Relaxed structures: HoScSb2

Films of HoScSb2 with (11-20) faces were cut to different thicknesses. Each has the bulk's composition, and bare surfaces. Indices refer to the conventional cell of the ordered crystal (R-3m). On the cubic axes of the simpler crystal in which Sc and Ho aren't told apart, (11-20) is of the type {110}. The in-plane lattice was held at the bulk's, and all atoms relaxed.

The (11-20) surface of HoScSb2 (R-3m), 4.2 Å film, spin-polarized, relaxed in PBEsol (VASP):
8
Lattice="7.3036 0.0001 0 -2.4397 6.8921 0 0 0 15.1106" pbc="T T F"
Sb 1.104 1.899 6.229
Sb 3.76 4.994 6.229
Ho 3.652 0 6.67
Sc -1.22 3.446 7.084
Sc 0 0 8.027
Ho 2.432 3.446 8.441
Sb 4.979 1.548 8.882
Sb -0.115 5.345 8.882
